Computed properties of Ge4SSe3 (Imma)

This crystal was modelled from Pb4SSe3 (P4/mmm) by rearranging the S and Se atoms into a pattern of space group Imma, then replacing Pb by Ge.

Method
PBEsol: plane-wave DFT (GPAW), gave the structure
SevenNet-l3i5: machine-learned potential, relaxed for itself

Computing times, on virtual CPUs of a shared server
Method | k-points | One run
PBEsol (GPAW) | 4×4×4 | 11 min on 4 CPUs
r2SCAN+rVV10 (VASP) | 4×4×4 | not given
HSE03 (VASP) | 2×2×2 | not given
SevenNet-l3i5 | n/a | under 1 s on 1 CPU
One run is the wall time to compute the 16-atom cell from scratch, at fixed geometry with those k-points, plus any analysis of its bands, orbitals and charges, which differs between methods.

A machine-learned potential finds that this structure, once disturbed, distorts and gains at least 20 meV per atom. The formation energy's elemental references include the S8 molecule. A review of the runs doubts the band gap from HSE03 (VASP), as the step to a band edge, which was taken from another method's bands, may not hold here.

Structure
data_Ge4SSe3
_symmetry_space_group_name_H-M 'Imma'
_symmetry_Int_Tables_number 74
_cell_length_a 5.507
_cell_length_b 5.508
_cell_length_c 21.917
_cell_angle_alpha 90
_cell_angle_beta 90
_cell_angle_gamma 90
loop_
_atom_site_label
_atom_site_fract_x
_atom_site_fract_y
_atom_site_fract_z
S1 0 0.75 0.0621
Se1 0 0.25 0.4377
Se2 0 0.25 0.1856
Se3 0 0.25 0.6883
Ge1 0 0.25 0.0588
Ge2 0 0.25 0.5634
Ge3 0 0.75 0.1829
Ge4 0 0.25 0.3118

Stability
The polar vibrations of monochalcogenides of Ge, Sn or Pb are sensitive to the pseudopotential, the basis and, with a narrow gap or none, the k-mesh. Under one functional, two programs can differ on them by tens of cm⁻¹, and even on whether the cell is stable, so a difference between methods needn't come from the functional. At 0 K, local-orbital LDA in the program CP2K finds it unstable, with imaginary vibration at the zone centre (down to 109i cm⁻¹).

Properties
Property | PBEsol | SevenNet-l3i5
Formation energy (eV/atom) | −0.254 | −0.205
Volume per atom (Å³) | 20.77 | 22.98
Highest TO phonon at Γ (cm⁻¹) | n/a | 238

It has no band gap in PBEsol.